Relaxed structures: Bi2Te2Se

Sheets with different numbers of (0001) layers were taken from layered Bi2Te2Se, stacked as in the bulk. Indices refer to the conventional cell of the ordered crystal (R-3m). Each sheet stands free in vacuum, and its atoms and in-plane lattice relaxed.

A sheet of Bi2Te2Se (R-3m), 3 layers, relaxed in PBE+D3(BJ) (GPAW):
15
Lattice="4.2823 0 0 -2.1411 3.7085 0 0 0 39.9809" pbc="T T F"
Te 0 2.472 6.47
Bi 2.141 1.236 8.239
Se 0 0 10.085
Bi 0 2.472 11.918
Te 2.141 1.236 13.699
Te 0 0 16.378
Bi 0 2.472 18.156
Se 2.141 1.236 19.99
Bi 0 0 21.825
Te 0 2.472 23.603
Te 2.141 1.236 26.281
Bi 0 0 28.063
Se 0 2.472 29.896
Bi 2.141 1.236 31.741
Te 0 0 33.511
